Crystal record: MgV2Nb2O9 (Cmc21)

The starting structure is that of CaBi2Ta2O9 (Cmc21), with Bi replaced by V, Ca replaced by Mg, and Ta replaced by Nb.

VASP relaxed the atoms and the lattice in PBE+U, with PBE PAW potentials (O, Mg, V_pv, Nb_pv), a 520 eV cutoff, Gaussian smearing of 0.05 eV, U = 3.25 eV on V d and 5×4×5 k-points along the computed cell's own vectors. r2SCAN was run once at that geometry, with no U, from the same starting spins. The spins are collinear and spin–orbit coupling is left out, so no moment has an orbital part. An atom's moment is the part within a sphere round it, so the atoms' moments needn't add up to the cell's. In a test, such moments on V to Ni lay typically 0.2 to 0.4 μB from measured ordered moments. In a test, a search of spin orders like the one below ended with antiparallel spins for three in four known antiferromagnets, and with parallel ones for seven in eight ferromagnets.

Computing times, on virtual CPUs of a shared server
Method | k-points | Work | Runs | Total CPU time
PBE+U (VASP) | 5×4×5 | 1 cell of 28 atoms, relaxed | 6 | 6.9 h
r2SCAN (VASP) | 5×4×5 | 1 cell of 28 atoms, fixed geometry | 1 | 2.1 h
A total includes any relaxation, mostly from another method's geometry, and further runs for band edges, spin states, other properties or references, whose cells and meshes can differ.

The PBE+U formation energy is against the pure elements, each relaxed by the same method but with no U on V. It includes the fitted corrections of Wang et al. (2021) that the Materials Project uses: −0.687 eV for each O and −1.700 eV for each V. In a test on known compounds, such values lay typically 0.05 eV per atom from measured enthalpies, and over 0.18 in one case of ten. It doesn't show whether the crystal is stable against other compounds.

The crystal is orthorhombic (Cmc21). Its 28-atom cell in JSON:
{"lattice_angstrom": [[0.0, 5.0859, 0.0], [0.0, 0.0, 5.3382], [11.6297, -2.5429, 0.0]], "species": ["O", "O", "O", "O", "O", "O", "O", "O", "O", "O", "O", "O", "O", "O", "O", "O", "O", "O", "Mg", "Mg", "V", "V", "V", "V", "Nb", "Nb", "Nb", "Nb"], "fractional": [[0.0788, 0.9286, 0.3192], [0.309, 0.0956, 0.7855], [0.6114, 0.8532, 0.0], [0.3886, 0.3532, 0.0], [0.5235, 0.0956, 0.2145], [0.7285, 0.86, 0.4694], [0.2404, 0.4286, 0.3192], [0.1146, 0.7128, 0.1098], [0.0048, 0.7128, 0.8902], [0.4765, 0.5956, 0.7855], [0.9212, 0.4286, 0.6808], [0.8854, 0.2128, 0.8902], [0.2715, 0.36, 0.5306], [0.691, 0.5956, 0.2145], [0.7409, 0.36, 0.4694], [0.9952, 0.2128, 0.1098], [0.7596, 0.9286, 0.6808], [0.2591, 0.86, 0.5306], [0.7717, 0.4858, 0.0], [0.2283, 0.9858, 0.0], [0.4114, 0.1193, 0.4222], [0.9892, 0.1193, 0.5778], [0.0108, 0.6193, 0.4222], [0.5886, 0.6193, 0.5778], [0.6552, 0.9393, 0.824], [0.3448, 0.4393, 0.176], [0.1689, 0.4393, 0.824], [0.8311, 0.9393, 0.176]]}

Spin moments in μB, in the same order of atoms:
PBE+U: −0.02 0.00 0.00 0.00 0.00 0.01 −0.02 0.00 0.00 0.00 0.02 0.00 −0.01 0.00 0.01 0.00 0.02 −0.01 0.00 0.00 1.88 −1.88 1.88 −1.88 −0.02 0.02 −0.02 0.02
r2SCAN: −0.02 0.00 0.00 0.00 0.00 0.02 −0.02 0.00 0.00 0.00 0.02 0.00 −0.02 0.00 0.02 0.00 0.02 −0.02 0.00 0.00 1.81 −1.81 1.81 −1.81 −0.04 0.04 −0.04 0.04

Net spin moment of the 28-atom cell: PBE+U gives 0.00 μB, r2SCAN gives 0.00 μB
Formation energy: PBE+U gives −2.805 eV/atom
Volume: PBE+U gives 11.28 Å³ per atom

In PBE+U the state given has antiparallel spins that cancel, and a gap at the computed k-points. Its spins started with sizes of 3 μB on V. The crystal was first relaxed from a start with parallel spins, and two other patterns of signs were then tried at that geometry. The lower lay 20 meV per atom of V below the first state, so it was relaxed in its turn and is the one given. The first had parallel spins, with a net moment of 8.00 μB for this cell. An order that wasn't tried may lie lower. The relaxation kept the symmetry of the atoms and their starting spins. Any distortions of under 0.02 Å were then averaged out.